Ni3Pd3Sn2 (Pm)

Ni3Pd3Sn2 was modelled from Ni3Cu3Sn2 (Pm; itself made from Cu3Sn by substitution) by replacing Cu by Pd.

PBE: plane-wave DFT (VASP), gave the structure
PET-OMat-S: machine-learned potential, relaxed for itself
r2SCAN: meta-GGA DFT (our DFT code), relaxed for itself
LDA: plane-wave DFT (our DFT code), relaxed for itself

Computing times, on virtual CPUs of a shared Intel Xeon (Granite Rapids) server
Method | k-points | One run
PBE (VASP) | 8×8×7 | not given
LDA (our DFT code) | 8×8×7 | 2.8 min on 1 CPU
r2SCAN (our DFT code) | 8×8×7 | 2.8 min on 4 CPUs
PET-OMat-S | n/a | under 1 s on 1 CPU
One run is the wall time to compute the 8-atom cell from scratch, at fixed geometry with those k-points, plus any analysis of its bands, orbitals and charges, which differs between methods.

The density of states is a broadened average over interpolated bands, and can be 20% or more from the value at the Fermi level itself. The properties listed below are for a state with no moment on Ni.

The crystal is monoclinic (Pm). Its primitive cell in POSCAR format:
Ni3Pd3Sn2
1.0
4.6912 0 -0.0165
0 4.466 0
-0.0202 0 5.6629
Ni Pd Sn
3 3 2
Direct
0.1862 0.5 0.2534
0.8276 0 0.7512
0.1699 0.5 0.7472
0.6826 0.5 0.9877
0.8228 0 0.2489
0.3136 0 0.5119
0.6869 0.5 0.5031
0.3104 0 0.9966

Method | Formation energy (eV/atom) | Volume per atom (Å³) | Bulk modulus (GPa) | Density of states at E_F (states/eV per atom)
PBE | −0.287 | 14.83 | n/a | 0.55
PET-OMat-S | −0.288 | 14.78 | 154 | n/a
r2SCAN | −0.253 | 14.36 | n/a | 0.49
LDA | −0.323 | 13.73 | n/a | 0.49

It has no band gap in PBE, and the states at the Fermi level are mainly Ni d and Pd d.

At 0 K, PET-OMat-S finds no imaginary vibration in a supercell of 64 atoms.